Relaxed structures from a DFT study of S on O's site in ZrO2 (Pca21)

They can include metastable forms and reference structures, such as a clean host or a free molecule. Learned potentials proposed many of the starting structures, and made any amorphous part.

A periodic cell (O63SZr32), relaxed in DD-RSH-CAM:
96
Lattice="10.5722 0 0 5.2861 -10.1442 0 5.2861 0 -10.1948" pbc="T T T"
Zr 16.034 -8.957 -10.193
Zr 13.354 -6.295 -10.166
Zr 18.629 -6.263 -10.171
Zr 15.988 -3.897 -10.189
Zr 8.11 -1.224 -10.193
Zr 13.37 -1.201 -10.192
O 19.929 -10.047 -9.012
O 6.789 -0.198 -8.967
O 14.725 -10.017 -8.91
O 11.983 -5.231 -8.888
O 17.254 -5.217 -8.92
O 14.638 -4.927 -8.902
O 9.296 -4.783 -8.923
O 12.045 -0.154 -8.923
O 16.57 -7.938 -8.4
O 13.944 -7.331 -8.405
O 11.303 -2.868 -8.41
O 5.991 -2.834 -8.41
O 8.654 -2.18 -8.355
O 13.945 -2.23 -8.415
O 8.539 -7.155 -8.35
S 11.068 -8.111 -8.072
Zr 18.347 -8.917 -7.653
Zr 5.149 -1.137 -7.661
Zr 13.25 -9.067 -7.617
Zr 15.693 -6.26 -7.627
Zr 13.073 -3.869 -7.625
Zr 7.69 -3.827 -7.648
Zr 10.47 -1.221 -7.618
Zr 10.287 -5.937 -7.541
O 9.156 -9.96 -6.405
O 6.443 -5.219 -6.36
O 14.384 -4.926 -6.354
O 6.577 -0.248 -6.365
O 11.81 -0.141 -6.389
O 14.499 -10.021 -6.331
O 11.74 -5.165 -6.323
O 9.054 -4.819 -6.317
O 15.158 -7.301 -5.856
O 12.495 -2.814 -5.862
O 4.571 -2.209 -5.883
O 7.226 -7.926 -5.845
O 7.196 -2.867 -5.832
O 9.876 -2.211 -5.823
O 12.605 -7.999 -5.718
O 9.852 -7.15 -5.69
Zr 10.787 -8.899 -5.173
Zr 16.053 -8.961 -5.083
Zr 13.394 -6.275 -5.051
Zr 5.442 -3.865 -5.075
Zr 8.092 -1.208 -5.081
Zr 13.416 -1.167 -5.113
Zr 8.078 -6.264 -5.046
Zr 10.75 -3.84 -5.011
O 9.407 -9.958 -3.853
O 12.047 -0.157 -3.852
O 14.673 -9.989 -3.827
O 6.74 -5.225 -3.794
O 12.059 -5.221 -3.794
O 9.394 -4.898 -3.777
O 14.691 -4.921 -3.802
O 6.739 -0.161 -3.825
O 6.016 -7.944 -3.293
O 11.294 -7.926 -3.302
O 13.957 -7.285 -3.281
O 11.332 -2.853 -3.279
O 6.024 -2.844 -3.302
O 3.388 -2.219 -3.325
O 8.666 -2.244 -3.313
O 8.622 -7.265 -3.246
Zr 7.791 -8.967 -2.555
Zr 13.032 -8.949 -2.573
Zr 5.131 -1.169 -2.572
Zr 10.395 -1.207 -2.572
Zr 5.126 -6.28 -2.52
Zr 10.402 -6.277 -2.53
Zr 7.77 -3.895 -2.525
Zr 13.083 -3.882 -2.517
O 9.123 -9.993 -1.274
O 14.397 -10.005 -1.323
O 6.469 -5.254 -1.251
O 11.742 -5.234 -1.264
O 3.835 -4.936 -1.258
O 1.209 -0.22 -1.337
O 6.477 -0.165 -1.279
O 9.097 -4.931 -1.24
O 7.172 -7.959 -0.754
O 12.478 -7.928 -0.759
O 4.53 -7.323 -0.756
O 7.197 -2.878 -0.753
O 4.566 -2.234 -0.779
O 9.839 -2.23 -0.785
O 9.828 -7.302 -0.746
O 1.926 -2.884 -0.73
Zr 5.406 -9.05 -0.158
Zr 5.455 -3.877 -0.015

A periodic cell (O63SZr32, charge -1, net moment 1 μB), relaxed in DD-RSH-CAM:
96
Lattice="10.5722 0 0 5.2861 -10.1442 0 5.2861 0 -10.1948" pbc="T T T"
Zr 15.988 -8.945 -10.18
Zr 18.657 -6.291 -10.174
Zr 16.008 -3.85 -10.185
Zr 13.339 -1.178 -10.188
Zr 8.084 -1.169 -10.137
O 6.503 -0.442 -9.138
O 19.836 -9.951 -8.982
O 14.679 -9.977 -8.877
O 12.004 -5.235 -8.891
O 17.281 -5.233 -8.919
O 14.644 -4.852 -8.935
O 9.325 -4.809 -8.916
O 11.987 -0.165 -8.926
O 14.084 -7.241 -8.557
O 16.617 -7.912 -8.42
O 11.311 -2.861 -8.408
O 8.646 -2.191 -8.368
O 13.941 -2.19 -8.401
O 8.615 -7.188 -8.343
O 5.971 -2.914 -8.324
S 11.272 -8.16 -8.068
Zr 18.345 -8.939 -7.679
Zr 15.729 -6.185 -7.703
Zr 5.167 -1.105 -7.684
Zr 10.321 -6.014 -7.557
Zr 13.08 -3.863 -7.638
Zr 7.716 -3.842 -7.636
Zr 10.432 -1.2 -7.648
Zr 13.51 -8.593 -7.173
O 9.178 -9.963 -6.399
O 14.455 -4.897 -6.38
O 11.851 -0.184 -6.411
O 14.582 -10.068 -6.274
O 6.467 -5.265 -6.348
O 11.744 -5.165 -6.318
O 9.076 -4.868 -6.336
O 6.605 -0.256 -6.345
O 15.05 -7.467 -6.046
O 7.216 -7.943 -5.85
O 7.22 -2.907 -5.807
O 12.519 -2.848 -5.845
O 4.591 -2.201 -5.841
O 9.864 -2.249 -5.85
O 9.87 -7.191 -5.698
O 12.591 -8.092 -5.39
Zr 10.75 -8.967 -5.128
Zr 16.103 -9.028 -5.086
Zr 8.086 -6.278 -5.056
Zr 13.383 -6.221 -5.058
Zr 5.447 -3.877 -5.085
Zr 8.075 -1.21 -5.092
Zr 13.432 -1.199 -5.125
Zr 10.736 -3.849 -5.023
O 12.046 -0.169 -3.881
O 9.383 -9.978 -3.833
O 14.656 -9.986 -3.811
O 6.734 -5.237 -3.801
O 12.026 -5.223 -3.778
O 9.374 -4.897 -3.801
O 14.683 -4.925 -3.816
O 6.707 -0.216 -3.791
O 6.01 -7.931 -3.344
O 8.612 -7.26 -3.262
O 6 -2.868 -3.283
O 11.309 -2.854 -3.276
O 3.37 -2.225 -3.306
O 8.648 -2.247 -3.313
O 11.229 -7.976 -3.208
O 13.963 -7.27 -3.24
Zr 7.779 -8.964 -2.562
Zr 13.003 -8.934 -2.588
Zr 10.368 -1.207 -2.572
Zr 5.115 -6.29 -2.517
Zr 10.402 -6.265 -2.535
Zr 7.751 -3.898 -2.539
Zr 13.063 -3.876 -2.5
Zr 5.119 -1.19 -2.541
O 1.185 -0.165 -1.413
O 9.101 -9.983 -1.259
O 14.376 -10.002 -1.31
O 6.458 -5.235 -1.258
O 11.738 -5.218 -1.252
O 3.824 -4.934 -1.259
O 9.097 -4.913 -1.269
O 6.451 -0.159 -1.257
O 7.157 -7.942 -0.796
O 9.829 -7.288 -0.787
O 7.194 -2.863 -0.753
O 4.559 -2.234 -0.761
O 9.829 -2.207 -0.773
O 12.485 -7.932 -0.744
O 4.547 -7.313 -0.73
O 1.921 -2.854 -0.722
Zr 5.409 -9.087 -0.144
Zr 8.075 -6.281 -0.019
Zr 5.451 -3.872 -0.004

A periodic cell (O63SZr32, charge -2), relaxed in DD-RSH-CAM:
96
Lattice="10.5722 0 0 5.2861 -10.1442 0 5.2861 0 -10.1948" pbc="T T T"
Zr 16.03 -8.949 -10.152
Zr 13.36 -6.295 -10.184
Zr 18.636 -6.241 -10.188
Zr 15.969 -3.902 -10.188
Zr 13.273 -1.312 -10.05
O 17.423 -10.124 -8.952
O 19.973 -10.077 -8.994
O 14.639 -4.964 -8.957
O 9.294 -4.722 -8.978
O 6.808 -0.207 -8.961
O 14.753 -10.058 -8.901
O 11.946 -5.164 -8.921
O 17.258 -5.209 -8.932
O 11.566 -2.505 -8.848
O 16.571 -7.885 -8.385
O 13.947 -7.346 -8.425
O 8.549 -7.11 -8.367
O 6.02 -2.841 -8.411
O 8.697 -2.206 -8.346
O 13.998 -2.243 -8.342
S 11.099 -8.04 -8.102
Zr 18.382 -8.861 -7.657
Zr 7.698 -3.849 -7.657
Zr 5.155 -1.155 -7.655
Zr 13.257 -9.086 -7.626
Zr 15.674 -6.227 -7.645
Zr 12.896 -3.851 -7.561
Zr 10.342 -5.816 -7.546
Zr 10.466 -1.386 -7.525
O 9.176 -9.928 -6.406
O 6.458 -5.227 -6.387
O 14.422 -4.885 -6.377
O 6.584 -0.246 -6.371
O 11.821 -0.161 -6.404
O 14.508 -10.013 -6.323
O 9.032 -4.844 -6.297
O 11.902 -5.402 -6.238
O 15.162 -7.295 -5.86
O 7.194 -2.867 -5.854
O 4.581 -2.17 -5.854
O 7.217 -7.941 -5.837
O 12.492 -2.789 -5.83
O 12.636 -8.055 -5.697
O 9.847 -7.161 -5.674
O 9.836 -2.153 -5.722
Zr 10.803 -8.875 -5.178
Zr 16.043 -8.989 -5.102
Zr 8.076 -6.282 -5.052
Zr 13.415 -6.278 -5.066
Zr 5.421 -3.871 -5.118
Zr 10.771 -3.885 -5.139
Zr 8.073 -1.191 -5.07
Zr 13.422 -1.12 -5.115
O 9.398 -9.946 -3.853
O 12.041 -0.14 -3.859
O 14.662 -9.982 -3.806
O 6.705 -5.243 -3.832
O 12.045 -5.216 -3.773
O 9.374 -4.909 -3.809
O 14.675 -4.922 -3.826
O 6.725 -0.161 -3.803
O 5.996 -2.848 -3.358
O 5.997 -7.943 -3.305
O 11.28 -7.92 -3.301
O 13.94 -7.295 -3.255
O 11.308 -2.837 -3.282
O 3.365 -2.2 -3.341
O 8.63 -2.233 -3.312
O 8.604 -7.263 -3.236
Zr 10.401 -6.258 -2.553
Zr 7.769 -3.915 -2.599
Zr 5.126 -1.171 -2.588
Zr 7.765 -8.962 -2.549
Zr 13.024 -8.963 -2.529
Zr 5.098 -6.287 -2.541
Zr 13.04 -3.851 -2.539
Zr 10.346 -1.239 -2.55
O 9.082 -9.994 -1.273
O 14.34 -10.026 -1.282
O 6.465 -5.269 -1.282
O 11.724 -5.222 -1.262
O 3.821 -4.938 -1.3
O 9.082 -4.936 -1.277
O 1.174 -0.224 -1.336
O 6.404 -0.15 -1.264
O 7.194 -2.871 -0.929
O 4.521 -2.253 -0.855
O 7.16 -7.963 -0.762
O 12.461 -7.896 -0.763
O 4.519 -7.332 -0.768
O 9.815 -7.297 -0.752
O 9.812 -2.246 -0.751
O 1.914 -2.873 -0.729
Zr 5.371 -9.068 -0.151
Zr 5.482 -3.85 -0.089
Zr 2.835 -1.217 0.001

A periodic cell (O63SZr32, charge -3, net moment 1 μB), relaxed in DD-RSH-CAM:
96
Lattice="10.5722 0 0 5.2861 -10.1442 0 5.2861 0 -10.1948" pbc="T T T"
Zr 16.003 -8.968 -10.177
Zr 18.681 -6.293 -10.166
Zr 16.022 -3.899 -10.168
Zr 8.112 -1.209 -10.173
Zr 13.396 -6.347 -10.099
Zr 10.765 -3.898 -10.102
O 12.341 -4.834 -9.097
O 14.684 -10.034 -8.96
O 19.953 -9.954 -8.997
O 6.689 -0.145 -8.958
O 17.358 -5.249 -8.911
O 14.812 -4.938 -8.87
O 12.036 -0.175 -8.938
S 11.475 -7.376 -8.825
O 9.372 -4.876 -8.832
O 16.614 -7.97 -8.41
O 8.609 -7.353 -8.446
O 14.086 -7.316 -8.357
O 6.036 -2.826 -8.401
O 11.292 -2.789 -8.358
O 8.64 -2.193 -8.363
O 13.975 -2.176 -8.436
Zr 18.341 -8.994 -7.661
Zr 5.159 -1.084 -7.662
Zr 15.747 -6.301 -7.626
Zr 7.738 -3.865 -7.617
Zr 13.127 -3.814 -7.607
Zr 10.4 -1.162 -7.629
Zr 12.913 -8.96 -7.535
Zr 10.049 -6.254 -7.272
O 9.127 -10.015 -6.374
O 14.464 -9.947 -6.366
O 6.469 -5.203 -6.353
O 11.751 -5.208 -6.386
O 14.417 -4.895 -6.351
O 11.796 -0.174 -6.401
O 6.612 -0.362 -6.302
O 9.113 -4.691 -6.192
O 7.205 -7.952 -5.886
O 4.544 -2.235 -5.891
O 15.166 -7.25 -5.817
O 7.205 -2.877 -5.805
O 12.485 -2.838 -5.816
O 9.887 -2.154 -5.797
O 12.552 -7.949 -5.743
O 9.837 -7.203 -5.501
Zr 10.792 -8.984 -5.164
Zr 16.023 -8.962 -5.132
Zr 13.383 -6.231 -5.098
Zr 5.454 -3.852 -5.086
Zr 10.747 -3.882 -5.073
Zr 8.126 -1.192 -5.084
Zr 13.396 -1.197 -5.084
Zr 8.045 -6.25 -5.038
O 12.009 -0.184 -3.872
O 9.393 -10.015 -3.841
O 14.676 -9.987 -3.831
O 6.7 -5.207 -3.792
O 12.028 -5.235 -3.813
O 14.657 -4.894 -3.798
O 6.756 -0.147 -3.797
O 9.377 -4.899 -3.74
O 6.009 -7.926 -3.38
O 11.297 -7.931 -3.251
O 13.924 -7.27 -3.344
O 11.317 -2.882 -3.271
O 6.005 -2.83 -3.317
O 8.657 -2.251 -3.29
O 3.368 -2.236 -3.294
O 8.613 -7.272 -3.222
Zr 7.787 -8.977 -2.604
Zr 13.027 -8.9 -2.554
Zr 5.121 -6.28 -2.558
Zr 10.382 -1.242 -2.592
Zr 10.375 -6.282 -2.527
Zr 7.755 -3.918 -2.498
Zr 13.065 -3.907 -2.512
Zr 5.135 -1.191 -2.529
O 9.108 -10.016 -1.291
O 14.375 -10.047 -1.335
O 6.411 -5.24 -1.271
O 11.745 -5.244 -1.267
O 1.207 -0.27 -1.349
O 6.454 -0.144 -1.267
O 3.82 -4.953 -1.233
O 9.091 -4.904 -1.221
O 7.212 -8.002 -0.94
O 4.469 -7.415 -0.939
O 7.167 -2.795 -0.821
O 9.855 -2.234 -0.763
O 12.474 -7.928 -0.749
O 9.851 -7.311 -0.742
O 1.949 -2.891 -0.724
O 4.565 -2.236 -0.739
Zr 5.42 -9.073 -0.216
Zr 8.081 -1.202 -0.017

A periodic cell (O63SZr32, charge -4), relaxed in DD-RSH-CAM:
96
Lattice="10.5722 0 0 5.2861 -10.1442 0 5.2861 0 -10.1948" pbc="T T T"
Zr 13.33 -6.322 -10.177
Zr 15.982 -3.934 -10.19
Zr 8.166 -1.246 -10.17
Zr 16.065 -8.931 -10.137
Zr 18.833 -6.222 -10.083
Zr 13.263 -1.346 -10.047
O 17.505 -10.056 -9.017
O 20.017 -10.087 -8.993
O 14.624 -4.956 -8.965
O 6.807 -0.206 -8.976
O 14.769 -10.032 -8.913
O 17.208 -5.231 -8.937
O 11.995 -5.083 -8.929
O 9.129 -4.447 -8.924
O 11.588 -2.46 -8.829
O 16.572 -7.898 -8.35
O 13.97 -7.34 -8.416
O 6.004 -2.84 -8.411
O 8.541 -7.073 -8.255
O 14.012 -2.223 -8.329
S 11.155 -7.951 -8.235
O 8.627 -2.093 -8.222
Zr 15.682 -6.214 -7.674
Zr 10.288 -5.768 -7.662
Zr 5.178 -1.149 -7.661
Zr 13.248 -9.098 -7.645
Zr 18.385 -8.858 -7.64
Zr 7.666 -3.869 -7.62
Zr 12.89 -3.814 -7.571
Zr 10.435 -1.473 -7.456
O 9.196 -9.909 -6.404
O 6.461 -5.231 -6.381
O 14.446 -4.855 -6.394
O 6.581 -0.224 -6.374
O 11.828 -0.153 -6.437
O 14.501 -10.013 -6.308
O 11.93 -5.372 -6.302
O 9.019 -4.801 -6.243
O 15.166 -7.284 -5.865
O 7.219 -7.949 -5.817
O 7.162 -2.839 -5.801
O 12.474 -2.763 -5.828
O 4.578 -2.16 -5.846
O 12.621 -8.041 -5.737
O 9.859 -7.174 -5.674
O 9.839 -2.151 -5.626
Zr 10.815 -8.863 -5.155
Zr 10.762 -3.939 -5.163
Zr 16.041 -8.991 -5.118
Zr 8.1 -6.286 -5.058
Zr 13.415 -6.265 -5.121
Zr 5.418 -3.867 -5.111
Zr 13.43 -1.119 -5.123
Zr 8.065 -1.175 -5.042
O 12.048 -0.148 -3.889
O 9.405 -9.96 -3.847
O 14.683 -9.987 -3.791
O 6.702 -5.246 -3.847
O 12.04 -5.232 -3.813
O 9.373 -4.923 -3.783
O 14.659 -4.926 -3.85
O 6.743 -0.145 -3.786
O 6.011 -7.953 -3.341
O 11.278 -7.923 -3.286
O 13.925 -7.297 -3.327
O 5.965 -2.868 -3.327
O 11.295 -2.868 -3.276
O 3.346 -2.207 -3.341
O 8.593 -2.24 -3.281
O 8.61 -7.279 -3.24
Zr 7.772 -8.983 -2.566
Zr 5.091 -6.314 -2.584
Zr 7.753 -3.941 -2.578
Zr 10.328 -1.278 -2.555
Zr 5.117 -1.187 -2.553
Zr 13.046 -8.918 -2.466
Zr 10.407 -6.26 -2.529
Zr 13.025 -3.869 -2.538
O 1.164 -0.251 -1.371
O 14.311 -10.104 -1.277
O 9.069 -10.014 -1.283
O 6.484 -5.358 -1.305
O 11.709 -5.17 -1.314
O 9.065 -4.96 -1.268
O 3.867 -4.93 -1.327
O 6.385 -0.146 -1.265
O 4.495 -7.48 -0.94
O 7.176 -2.919 -0.912
O 7.184 -8.003 -0.793
O 12.479 -7.873 -0.754
O 4.517 -2.257 -0.827
O 9.817 -7.291 -0.738
O 1.921 -2.869 -0.722
O 9.803 -2.279 -0.75
Zr 5.382 -9.118 -0.177
Zr 5.447 -3.967 -0.072
